Magnetic moments of Li4NiBiO6 (C2/c)

The starting structure is that of Li4CuSbO6 (C2/c), with Cu replaced by Ni, and Sb replaced by Bi.

Method
VASP relaxed the atoms and the lattice in PBE+U, with PBE PAW potentials (Li_sv, O, Ni_pv, Bi), a 520 eV cutoff, Gaussian smearing of 0.05 eV, U = 6.2 eV on Ni d and 5×5×2 k-points along the computed cell's own vectors. r2SCAN was run once at that geometry, with no U, from the same starting spins. The spins are collinear and spin–orbit coupling is left out, so no moment has an orbital part. An atom's moment is the part within a sphere round it, so the atoms' moments needn't add up to the cell's. In a test, such moments on V to Ni lay typically 0.2 to 0.4 μB from measured ordered moments. In a test, a search of spin orders like the one below ended with antiparallel spins for three in four known antiferromagnets, and with parallel ones for seven in eight ferromagnets.

Computing times, on virtual CPUs of a shared Intel Xeon server
Method | k-points | Work | Runs | Total CPU time
PBE+U (VASP) | 5×5×2 | 1 cell of 24 atoms, relaxed | 10 | 2.9 h
r2SCAN (VASP) | 5×5×2 | 1 cell of 24 atoms, fixed geometry | 1 | 38 min
A total includes any relaxation, mostly from another method's geometry, and further runs for band edges, spin states, other properties or references, whose cells and meshes can differ.

The PBE+U formation energy is against the pure elements, each relaxed by the same method but with no U on Ni. It includes the fitted corrections of Wang et al. (2021) that the Materials Project uses: −0.687 eV for each O and −2.541 eV for each Ni. In a test on known compounds, such values lay typically 0.05 eV per atom from measured enthalpies, and over 0.18 in one case of ten. It doesn't show whether the crystal is stable against other compounds.

Results
Property | Method and value
Net spin moment of the 24-atom cell | PBE+U gives 2.00 μB, r2SCAN gives 2.01 μB
Formation energy | PBE+U gives −1.777 eV/atom
Volume | PBE+U gives 9.94 Å³ per atom

In PBE+U the state given has parallel spins, and a gap at the computed k-points. Its spins started with sizes of 1 μB on Ni. The crystal was first relaxed from a start with parallel spins, and one other pattern of signs was then tried at that geometry. The first state is the one given. The other had antiparallel spins that cancel, and lay 3 meV per atom of Ni above it. So small a difference leaves the true order open. The same was done from high starting moments on Ni, which ended 38 meV per atom higher, with up to 2.1 μB on Ni. The relaxation kept the symmetry of the atoms and their starting spins. Any distortions of under 0.02 Å were then averaged out.

Structure
The crystal is monoclinic (C2/c). Its 24-atom cell in POSCAR format:
Li4NiBiO6
1.0
2.6371 -4.5654 -0.1628
2.6371 4.5654 -0.1628
-1.3544 0 9.9889
Li O Ni Bi
8 12 2 2
Direct
0.8069 0.6924 0.4937
0.1931 0.3076 0.5063
0.3076 0.1931 0.0063
0.6924 0.8069 0.9937
0.4106 0.5894 0.25
0.5894 0.4106 0.75
0 0.5 0
0.5 0 0.5
0.7095 0.5338 0.121
0.2905 0.4662 0.879
0.4662 0.2905 0.379
0.5338 0.7095 0.621
0.1177 0.6611 0.3625
0.8823 0.3389 0.6375
0.3389 0.8823 0.1375
0.6611 0.1177 0.8625
0.9705 0.8235 0.8629
0.0295 0.1765 0.1371
0.1765 0.0295 0.6371
0.8235 0.9705 0.3629
0.0785 0.9215 0.25
0.9215 0.0785 0.75
0.743 0.257 0.25
0.257 0.743 0.75

Spin moments in μB, in the same order of atoms:
PBE+U: 0.00 0.00 0.00 0.00 0.00 0.00 0.00 0.00 0.05 0.05 0.05 0.05 −0.07 −0.07 −0.07 −0.07 −0.06 −0.06 −0.06 −0.06 1.20 1.20 0.00 0.00
r2SCAN: 0.00 0.00 0.00 0.00 0.00 0.00 0.00 0.00 0.09 0.09 0.09 0.09 −0.02 −0.02 −0.02 −0.02 −0.02 −0.02 −0.02 −0.02 0.89 0.89 0.00 0.00